Relaxed structures: InCuO

In InCuO, every Cu atom was replaced by Li, Ag or Au. Each began in the structure of InCuO, and the atoms and the lattice relaxed within its symmetry.

InAgO (Cmme), unstable to distortion according to a learned potential, relaxed in LDA (VASP):
{"group": "Cmme", "cell": {"a": 6.72, "b": 8.641, "c": 3.543}, "sites": [["Ag", "4f", 0.25, 0.25, 0.5], ["In", "4c", 0, 0, 0], ["O", "4g", 0, 0.25, 0.8467]]}
